Relaxed structures: K2SrNiN6O12

One point defect at a time was put into K2SrNiN6O12: N vacancy; K vacancy; Sr-on-K antisite. The perfect cell has 44 atoms. Its lattice was held, and the atoms relaxed.

K2SrNiN6O12 (Fm-3), spin-polarized, relaxed in r2SCAN (VASP):
{"group": "Fm-3", "cell": {"a": 10.428}, "sites": [["K", "8c", 0.25, 0.25, 0.25], ["N", "24e", 0, 0, 0.3029], ["Ni", "4b", 0, 0, 0.5], ["O", "48h", 0, 0.1028, 0.24], ["Sr", "4a", 0, 0, 0]]}

K2SrNiN6O12 (started in Fm-3), spin-polarized, relaxed in PBEsol (VASP):
{"group": "Fmmm", "cell": {"a": 10.397, "b": 10.397, "c": 10.397}, "sites": [["K", "8f", 0.25, 0.25, 0.25], ["N", "8g", 0.1963, 0, 0.5], ["N", "8h", 0, 0.1962, 0.5], ["N", "8i", 0, 0, 0.3038], ["Ni", "4b", 0, 0, 0.5], ["O", "16m", 0, 0.2407, 0.1032], ["O", "16n", 0.1032, 0, 0.2407], ["O", "16o", 0.2406, 0.1032, 0], ["Sr", "4a", 0, 0, 0]]}

A neutral N vacancy in K2SrNiN6O12 (Fm-3), 44-atom cell, spin-polarized, relaxed in r2SCAN (VASP):
43
Lattice="5.2138 0 5.2138 5.2138 0 -5.2138 0 10.4275 0" pbc="T T T"
O 5.166 2.469 -4.153
O 5.164 7.877 -4.153
N 5.16 5.172 -3.167
O 4.142 10.423 -2.716
O 6.286 10.405 -2.725
K 7.809 7.742 -2.61
K 2.611 2.602 -2.52
O 4.113 5.176 -2.474
O 6.252 5.175 -2.543
N 5.216 10.423 -2.066
O 5.314 2.718 -1.08
O 5.222 7.716 -1.082
Ni 5.22 0.002 -0.01
N 7.274 0.016 -0.01
O 2.505 1.056 -0.01
O 7.938 1.084 -0.01
N 5.259 2.061 -0.01
N 10.356 3.126 -0.01
O 2.687 4.112 -0.01
O 8.302 5.044 -0.01
N 2.025 5.182 -0.01
Sr 5.262 5.231 -0.01
Ni 10.341 5.169 -0.01
O 7.675 6.219 -0.01
O 2.686 6.251 -0.01
N 10.345 7.219 -0.01
N 5.223 8.372 -0.01
O 2.511 9.341 -0.01
O 7.922 9.368 -0.01
N 3.164 10.412 -0.01
O 5.314 2.718 1.06
O 5.222 7.716 1.061
N 5.216 10.423 2.045
K 2.611 2.602 2.499
O 4.113 5.176 2.453
O 6.252 5.175 2.522
K 7.809 7.742 2.59
O 4.142 10.423 2.695
O 6.286 10.405 2.705
N 5.16 5.172 3.147
O 5.166 2.469 4.132
O 5.164 7.877 4.133
Sr 5.212 10.385 5.203

A neutral N vacancy in K2SrNiN6O12 (Fm-3), 44-atom cell, spin-polarized, relaxed in PBEsol (VASP):
43
Lattice="5.1985 0 5.1985 5.1985 0 -5.1985 0 10.3969 0" pbc="T T T"
O 5.148 2.474 -4.136
O 5.146 7.847 -4.136
N 5.147 5.159 -3.167
O 4.129 10.396 -2.701
O 6.275 10.374 -2.711
K 7.785 7.714 -2.594
K 2.604 2.593 -2.506
O 4.095 5.166 -2.478
O 6.238 5.153 -2.536
N 5.205 10.394 -2.051
O 5.298 2.703 -1.082
O 5.208 7.701 -1.083
Ni 5.209 0.003 -0.01
N 7.247 0.016 -0.01
O 2.505 1.058 -0.01
O 7.909 1.086 -0.01
N 5.241 2.046 -0.01
N 10.313 3.132 -0.01
O 2.677 4.094 -0.01
O 8.304 5.029 -0.01
N 2.016 5.167 -0.01
Sr 5.224 5.217 -0.01
Ni 10.32 5.157 -0.01
O 2.678 6.236 -0.01
O 7.634 6.174 -0.01
N 10.305 7.189 -0.01
N 5.209 8.358 -0.01
O 2.513 9.31 -0.01
O 7.898 9.338 -0.01
N 3.166 10.382 -0.01
O 5.298 2.703 1.061
O 5.208 7.701 1.062
N 5.205 10.394 2.03
K 2.604 2.593 2.486
O 4.095 5.166 2.458
O 6.238 5.153 2.516
K 7.785 7.714 2.573
O 4.129 10.396 2.681
O 6.275 10.374 2.691
N 5.147 5.159 3.147
O 5.148 2.474 4.116
O 5.146 7.847 4.116
Sr 5.199 10.358 5.188

A neutral K vacancy in K2SrNiN6O12 (Fm-3), 44-atom cell, spin-polarized, relaxed in r2SCAN (VASP):
{"group": "C222", "cell": {"a": 10.428, "b": 10.428, "c": 10.428}, "sites": [["K", "2a", 0, 0, 0], ["K", "2b", 0, 0.5, 0], ["K", "2c", 0, 0.5, 0.5], ["N", "4k", 0.25, 0.25, 0.0524], ["N", "4k", 0.25, 0.25, 0.4444], ["N", "8l", 0.0519, 0.2511, 0.2456], ["N", "8l", 0.25, 0.0578, 0.249], ["Ni", "4k", 0.25, 0.25, 0.2494], ["O", "8l", 0.0099, 0.3546, 0.7494], ["O", "8l", 0.0105, 0.1494, 0.7628], ["O", "8l", 0.1475, 0.2568, 0.9901], ["O", "8l", 0.1488, 0.2685, 0.5057], ["O", "8l", 0.2438, 0.4959, 0.6496], ["O", "8l", 0.245, 0.0024, 0.8551], ["Sr", "4k", 0.25, 0.25, 0.7454]]}

A neutral K vacancy in K2SrNiN6O12 (Fm-3), 44-atom cell, spin-polarized, relaxed in PBEsol (VASP):
{"group": "C222", "cell": {"a": 10.397, "b": 10.397, "c": 10.397}, "sites": [["K", "2a", 0, 0, 0], ["K", "2b", 0, 0.5, 0], ["K", "2c", 0, 0.5, 0.5], ["N", "4k", 0.25, 0.25, 0.0525], ["N", "4k", 0.25, 0.25, 0.4428], ["N", "8l", 0.0527, 0.2509, 0.2451], ["N", "8l", 0.2499, 0.0586, 0.2486], ["Ni", "4k", 0.25, 0.25, 0.2484], ["O", "8l", 0.0094, 0.3547, 0.7488], ["O", "8l", 0.0098, 0.1488, 0.7633], ["O", "8l", 0.1472, 0.2576, 0.99], ["O", "8l", 0.1485, 0.2691, 0.5043], ["O", "8l", 0.2434, 0.4965, 0.6495], ["O", "8l", 0.2445, 0.0023, 0.8558], ["Sr", "4k", 0.25, 0.25, 0.7446]]}

A neutral Sr-on-K antisite in K2SrNiN6O12 (Fm-3), 44-atom cell, spin-polarized, relaxed in r2SCAN (VASP):
{"group": "C222", "cell": {"a": 10.428, "b": 10.428, "c": 10.428}, "sites": [["K", "2a", 0, 0, 0], ["K", "2b", 0, 0.5, 0], ["K", "2c", 0, 0.5, 0.5], ["N", "4k", 0.25, 0.25, 0.0525], ["N", "4k", 0.25, 0.25, 0.4452], ["N", "8l", 0.0537, 0.2466, 0.2541], ["N", "8l", 0.2489, 0.4467, 0.2503], ["Ni", "4k", 0.25, 0.25, 0.2512], ["O", "8l", 0.0085, 0.1428, 0.737], ["O", "8l", 0.0108, 0.3481, 0.7494], ["O", "8l", 0.1473, 0.2449, 0.9893], ["O", "8l", 0.1488, 0.2232, 0.511], ["O", "8l", 0.2455, 0.4896, 0.8518], ["O", "8l", 0.2476, 0.0099, 0.6463], ["Sr", "2d", 0, 0, 0.5], ["Sr", "4k", 0.25, 0.25, 0.7455]]}

A neutral Sr-on-K antisite in K2SrNiN6O12 (Fm-3), 44-atom cell, spin-polarized, relaxed in PBEsol (VASP):
{"group": "C222", "cell": {"a": 10.397, "b": 10.397, "c": 10.397}, "sites": [["K", "2a", 0, 0, 0], ["K", "2b", 0, 0.5, 0], ["K", "2c", 0, 0.5, 0.5], ["N", "4k", 0.25, 0.25, 0.0544], ["N", "4k", 0.25, 0.25, 0.4459], ["N", "8l", 0.0548, 0.2456, 0.2557], ["N", "8l", 0.2477, 0.4457, 0.2514], ["Ni", "4k", 0.25, 0.25, 0.2519], ["O", "8l", 0.0074, 0.141, 0.7324], ["O", "8l", 0.0108, 0.3474, 0.749], ["O", "8l", 0.147, 0.243, 0.9911], ["O", "8l", 0.1498, 0.2219, 0.5111], ["O", "8l", 0.245, 0.4902, 0.8511], ["O", "8l", 0.248, 0.009, 0.6445], ["Sr", "2d", 0, 0, 0.5], ["Sr", "4k", 0.25, 0.25, 0.7484]]}
